Magnetic moments of Ho6Ni2Ga (Immm)

The starting structure is Materials Project mp-1189374.

VASP relaxed the atoms and the lattice in PBE, with PBE PAW potentials (Ni_pv, Ga_d, Ho_3), a 520 eV cutoff, Gaussian smearing of 0.1 eV and 4×4×4 k-points along the computed cell's own vectors. The spins are collinear and spin–orbit coupling is left out, so no moment has an orbital part. An atom's moment is the part within a sphere round it, so the atoms' moments needn't add up to the cell's.

Computing times, on virtual CPUs of a shared Intel Xeon server
Method | k-points | Work | Runs | Total CPU time
PBE (VASP) | 4×4×4 | 1 cell of 18 atoms, relaxed | 4 | 7.1 h
A total includes any relaxation, mostly from another method's geometry, and further runs for band edges, spin states, other properties or references, whose cells and meshes can differ.

The 4f electrons of Ho are frozen in the core, as in Ho³⁺, so no computed moment includes theirs. By Hund's rules the free ion has 10 μB, from spin and orbit together, and a crystal's field can lower that. The PBE formation energy is against the pure elements, each relaxed by the same method, and has no fitted corrections. In a test on known compounds, such values lay typically 0.05 eV per atom from measured enthalpies, and over 0.18 in one case of ten. It doesn't show whether the crystal is stable against other compounds.

Net spin moment of the 18-atom cell, without the 4f electrons of Ho: PBE gives 0.00 μB
Formation energy: PBE gives −0.379 eV/atom
Volume: PBE gives 24.07 Å³ per atom

In PBE the state given has no atom with a moment of 0.1 μB or more, and no gap or one of under 0.1 eV. Its spins started with sizes of 1.5 μB on Ni. The crystal was first relaxed from a start with parallel spins, and two other patterns of signs were then tried at that geometry. Both ended with much the same moments as the first. An order that wasn't tried may lie lower. The relaxation kept the symmetry of the atoms and their starting spins. Any distortions of under 0.02 Å were then averaged out.

The crystal is orthorhombic (Immm). Its 18-atom cell in fractional coordinates:
a, b, c = 8.264, 8.264, 8.264 Å; α, β, γ = 112.38°, 109.73°, 106.37°
Ni 0.3478 0 0.3478
Ni 0.6522 0 0.6522
Ni 0.1221 0.6221 0.5
Ni 0.8779 0.3779 0.5
Ga 0.5 0.5 0
Ga 0 0 0
Ho 0.4319 0.2364 0.1955
Ho 0.5681 0.7636 0.8045
Ho 0.0408 0.2364 0.8045
Ho 0.9592 0.7636 0.1955
Ho 0.1804 0.2843 0.4648
Ho 0.8196 0.7157 0.5352
Ho 0.1804 0.7157 0.8961
Ho 0.8196 0.2843 0.1039
Ho 0.3266 0.6332 0.3067
Ho 0.6734 0.3668 0.6933
Ho 0.3266 0.0199 0.6933
Ho 0.6734 0.9801 0.3067

Spin moments in μB, without the 4f electrons of Ho, in the same order of atoms:
PBE: 0.00 0.00 0.00 0.00 0.00 0.00 0.00 0.00 0.00 0.00 0.00 0.00 0.00 0.00 0.00 0.00 0.00 0.00